Relaxed structures: Pb2ZrTiO6

In Pb2ZrTiO6, every Ti atom was replaced by Nb, Sn or Hf. Each began in the structure of Pb2ZrTiO6, and the atoms and the lattice relaxed within its symmetry.

Pb2ZrTiO6 (I4mm), relaxed in vdW-DF-cx (SIESTA):
{"group": "I4mm", "cell": {"a": 5.694, "c": 8.23}, "sites": [["O", "2a", 0, 0, 0.0208], ["O", "2a", 0, 0, 0.5049], ["O", "8c", 0.2424, 0.2424, 0.2517], ["Pb", "4b", 0, 0.5, 0.0488], ["Ti", "2a", 0, 0, 0.2797], ["Zr", "2a", 0, 0, 0.7805]]}

Pb2ZrNbO6 (I4mm), relaxed in PBEsol (VASP):
{"group": "I4mm", "cell": {"a": 5.81, "c": 8.191}, "sites": [["Nb", "2a", 0, 0, 0.2689], ["O", "2a", 0, 0, 0.0196], ["O", "2a", 0, 0, 0.5081], ["O", "8c", 0.245, 0.245, 0.2541], ["Pb", "4b", 0, 0.5, 0.0532], ["Zr", "2a", 0, 0, 0.7705]]}

Pb2ZrNbO6 (I4mm), relaxed in LAK (VASP):
{"group": "I4mm", "cell": {"a": 5.867, "c": 8.567}, "sites": [["Nb", "2a", 0, 0, 0.2834], ["O", "2a", 0, 0, 0.0141], ["O", "2a", 0, 0, 0.4999], ["O", "8c", 0.2469, 0.2469, 0.2427], ["Pb", "4b", 0, 0.5, 0.0679], ["Zr", "2a", 0, 0, 0.7864]]}

Pb2ZrNbO6 (I4mm), relaxed in vdW-DF-cx (SIESTA):
{"group": "I4mm", "cell": {"a": 5.807, "c": 8.209}, "sites": [["Nb", "2a", 0, 0, 0.2692], ["O", "2a", 0, 0, 0.0222], ["O", "2a", 0, 0, 0.512], ["O", "8c", 0.245, 0.245, 0.2627], ["Pb", "4b", 0, 0.5, 0.0331], ["Zr", "2a", 0, 0, 0.7697]]}

Pb2ZrSnO6 (I4mm), unstable to distortion according to a learned potential, relaxed in PBEsol (VASP):
{"group": "I4mm", "cell": {"a": 5.818, "c": 8.303}, "sites": [["O", "2a", 0, 0, 0.0167], ["O", "2a", 0, 0, 0.5149], ["O", "8c", 0.2487, 0.2487, 0.2473], ["Pb", "4b", 0, 0.5, 0.0602], ["Sn", "2a", 0, 0, 0.2733], ["Zr", "2a", 0, 0, 0.7757]]}

Pb2ZrSnO6 (I4mm), unstable to distortion according to a learned potential, relaxed in LAK (VASP):
{"group": "I4mm", "cell": {"a": 5.887, "c": 8.399}, "sites": [["O", "2a", 0, 0, 0.0165], ["O", "2a", 0, 0, 0.5134], ["O", "8c", 0.2479, 0.2479, 0.2485], ["Pb", "4b", 0, 0.5, 0.0587], ["Sn", "2a", 0, 0, 0.2729], ["Zr", "2a", 0, 0, 0.776]]}

Pb2ZrSnO6 (I4mm), unstable to distortion according to a learned potential, relaxed in vdW-DF-cx (SIESTA):
{"group": "I4mm", "cell": {"a": 5.852, "c": 8.352}, "sites": [["O", "2a", 0, 0, 0.0167], ["O", "2a", 0, 0, 0.5174], ["O", "8c", 0.2499, 0.2499, 0.2487], ["Pb", "4b", 0, 0.5, 0.0555], ["Sn", "2a", 0, 0, 0.2743], ["Zr", "2a", 0, 0, 0.7761]]}

Pb2ZrHfO6 (I4mm), unstable to distortion according to a learned potential, relaxed in LAK (VASP):
{"group": "I4mm", "cell": {"a": 5.878, "c": 8.57}, "sites": [["Hf", "2a", 0, 0, 0.2798], ["O", "2a", 0, 0, 0.0125], ["O", "2a", 0, 0, 0.5096], ["O", "8c", 0.2483, 0.2483, 0.245], ["Pb", "4b", 0, 0.5, 0.0637], ["Zr", "2a", 0, 0, 0.781]]}

Pb2ZrHfO6 (I4mm), unstable to distortion according to a learned potential, relaxed in vdW-DF-cx (SIESTA):
{"group": "I4mm", "cell": {"a": 5.836, "c": 8.418}, "sites": [["Hf", "2a", 0, 0, 0.2783], ["O", "2a", 0, 0, 0.0163], ["O", "2a", 0, 0, 0.5147], ["O", "8c", 0.249, 0.249, 0.2472], ["Pb", "4b", 0, 0.5, 0.0567], ["Zr", "2a", 0, 0, 0.7787]]}

Pb2ZrSnO6 (I4mm), held on the lattice of Pb2ZrTiO6, relaxed in PBEsol (VASP):
{"group": "I4mm", "cell": {"a": 5.669, "c": 8.297}, "sites": [["O", "2a", 0, 0, 0.0191], ["O", "2a", 0, 0, 0.5169], ["O", "8c", 0.2485, 0.2485, 0.2472], ["Pb", "4b", 0, 0.5, 0.0543], ["Sn", "2a", 0, 0, 0.2767], ["Zr", "2a", 0, 0, 0.7798]]}

Pb2ZrSnO6 (I4mm), held on the lattice of Pb2ZrTiO6, relaxed in LAK (VASP):
{"group": "I4mm", "cell": {"a": 5.735, "c": 8.559}, "sites": [["O", "2a", 0, 0, 0.0167], ["O", "2a", 0, 0, 0.5133], ["O", "8c", 0.2479, 0.2479, 0.2468], ["Pb", "4b", 0, 0.5, 0.0565], ["Sn", "2a", 0, 0, 0.2776], ["Zr", "2a", 0, 0, 0.7823]]}

Pb2ZrSnO6 (I4mm), held on the lattice of Pb2ZrTiO6, relaxed in vdW-DF-cx (SIESTA):
{"group": "I4mm", "cell": {"a": 5.694, "c": 8.229}, "sites": [["O", "2a", 0, 0, 0.0199], ["O", "2a", 0, 0, 0.5196], ["O", "8c", 0.2495, 0.2495, 0.2506], ["Pb", "4b", 0, 0.5, 0.0468], ["Sn", "2a", 0, 0, 0.2763], ["Zr", "2a", 0, 0, 0.7783]]}
